Trigonal Nb2CoCuSn2 from first principles

Nb2CoCuSn2 was modelled from Hf2CoCuSn2 (P3m1) by replacing Hf by Nb.

Method
PBEsol: plane-wave DFT (VASP), gave the structure
PET-OMat-S: machine-learned potential, relaxed for itself

Computing times, on virtual CPUs of a shared server
Method | k-points | One run
PBEsol (VASP) | 10×10×5 | 3 min on 1 CPU
PET-OMat-S | n/a | under 1 s on 1 CPU
One run is the wall time to compute the 6-atom cell from scratch, at fixed geometry with those k-points, plus any analysis of its bands, orbitals and charges, which differs between methods.

The density of states is a broadened average over interpolated bands, and can be 20% or more from the value at the Fermi level itself. The properties listed below are for a state with no moment on Co.

Structure
The crystal is trigonal (P3m1). Its primitive cell in POSCAR format:
Nb2CoCuSn2
1.0
4.3488 0 0
-2.1744 3.7661 0
0 0 6.0161
Co Cu Sn Nb
1 1 2 2
Direct
0.3333 0.6667 0.8213
0.6667 0.3333 0.2972
0.3333 0.6667 0.2445
0.6667 0.3333 0.7443
0 0 0.5003
0 0 0.9883

Properties
Formation energy (eV/atom): PBEsol gives −0.115, PET-OMat-S gives −0.052
Volume per atom (Å³): PBEsol gives 16.42, PET-OMat-S gives 17.24
Bulk modulus (GPa): PET-OMat-S gives 127
Density of states at E_F (states/eV per atom): PBEsol gives 0.79

It has no band gap in PBEsol, and the states at the Fermi level are mainly Nb d and Co d.

Stability
At 0 K, PET-OMat-S finds no imaginary vibration in a supercell of 48 atoms.